Relaxed structures: Fe3Al2Si3

In Fe3Al2Si3, one Al atom in 8 (13-fold site) was replaced by Zr or Ta. All runs used one cell of 32 atoms, in which the atoms and the lattice relaxed.

Zr substituting for Al (13-fold site) in Fe3Al2Si3 (P-1), 1 in 8, spin-polarized, relaxed in r2SCAN (doubtful):
32
Lattice="-3.4339 -6.2479 0.022 2.5159 -1.9052 6.7784 -5.8668 6.2237 0.0746" pbc="T T T"
Zr -2.441 -2.036 0.234
Fe -3.309 -4.362 0.379
Fe -4.527 1.863 0.446
Al -7.075 -2.169 0.469
Si -5.77 -0.088 0.829
Si -0.975 0 0.821
Fe -3.524 -0.248 1.635
Fe -8.072 -0.319 1.678
Al -4.606 -2.782 1.914
Al -5.773 3.463 1.935
Si -2.145 -4.339 2.362
Si -3.374 1.902 2.416
Fe -5.7 1.019 2.878
Fe -1.073 1.032 2.866
Si -2.234 -1.14 3.218
Si -6.883 -1.197 3.29
Si 0.101 -0.782 3.603
Si -4.566 -0.772 3.654
Fe -1.081 -2.961 4.031
Fe -5.736 -2.954 4.052
Si -3.44 -3.832 4.46
Si -4.591 2.402 4.476
Al -1.063 -5.459 4.892
Al -2.193 0.829 4.988
Fe -3.314 -1.655 5.236
Fe 1.328 -1.671 5.251
Si -1.12 -1.751 6.021
Si -5.668 -1.863 6.109
Fe -2.351 -3.781 6.437
Al -4.297 0.151 6.484
Al 0.304 0.209 6.462
Fe -3.387 2.422 6.477

Zr substituting for Al (13-fold site) in Fe3Al2Si3 (P-1), 1 in 8, spin-polarized, relaxed in PBEsol:
32
Lattice="-3.4342 -6.2285 0.0039 2.5207 -1.8823 6.7581 -5.8472 6.1936 0.0755" pbc="T T T"
Zr -2.451 -2.028 0.176
Fe -3.306 -4.359 0.382
Fe -4.512 1.854 0.443
Al -7.07 -2.158 0.457
Si -5.751 -0.092 0.837
Si -0.989 -0.022 0.831
Fe -3.499 -0.253 1.614
Fe -8.072 -0.283 1.661
Al -4.572 -2.75 1.908
Al -5.766 3.448 1.932
Si -2.134 -4.3 2.352
Si -3.343 1.89 2.403
Fe -1.03 1.038 2.847
Fe -5.686 1.017 2.862
Si -6.854 -1.204 3.241
Si -2.221 -1.176 3.173
Si 0.104 -0.754 3.611
Si -4.545 -0.739 3.649
Fe -5.725 -2.963 4.015
Fe -1.059 -2.948 4.013
Si -3.437 -3.811 4.436
Si -4.58 2.393 4.454
Al -1.071 -5.445 4.859
Al -2.187 0.819 4.953
Fe -3.309 -1.647 5.219
Fe 1.335 -1.649 5.228
Si -1.111 -1.731 5.98
Si -5.658 -1.856 6.053
Fe -2.344 -3.762 6.409
Al -4.279 0.155 6.473
Al 0.316 0.217 6.469
Fe -3.367 2.42 6.459

Ta substituting for Al (13-fold site) in Fe3Al2Si3 (P-1), 1 in 8, spin-polarized, relaxed in r2SCAN (doubtful):
32
Lattice="-3.4141 -6.1816 -0.0276 2.5433 -1.8538 6.7937 -5.8556 6.1706 0.0789" pbc="T T T"
Ta -2.449 -1.971 0.016
Fe -3.281 -4.287 0.369
Al -7.065 -2.124 0.416
Fe -4.519 1.853 0.448
Si -5.744 -0.096 0.814
Si -1.028 -0.052 0.85
Fe -8.064 -0.254 1.632
Fe -3.498 -0.288 1.605
Al -4.495 -2.696 1.874
Al -5.795 3.461 1.928
Si -2.126 -4.258 2.373
Si -3.312 1.886 2.397
Fe -5.674 1.022 2.841
Fe -0.976 1.043 2.86
Si -2.192 -1.12 3.203
Si -6.84 -1.156 3.252
Si -4.528 -0.752 3.64
Si 0.124 -0.742 3.622
Fe -5.676 -2.919 4.005
Fe -1.024 -2.913 4.042
Si -3.389 -3.773 4.438
Si -4.559 2.411 4.452
Al -1.034 -5.398 4.869
Al -2.173 0.837 4.986
Fe -3.285 -1.602 5.244
Fe 1.311 -1.6 5.272
Si -1.081 -1.683 6.015
Si -5.652 -1.799 6.059
Fe -2.29 -3.719 6.407
Al 0.332 0.24 6.541
Fe -3.373 2.43 6.488
Al -4.266 0.183 6.559
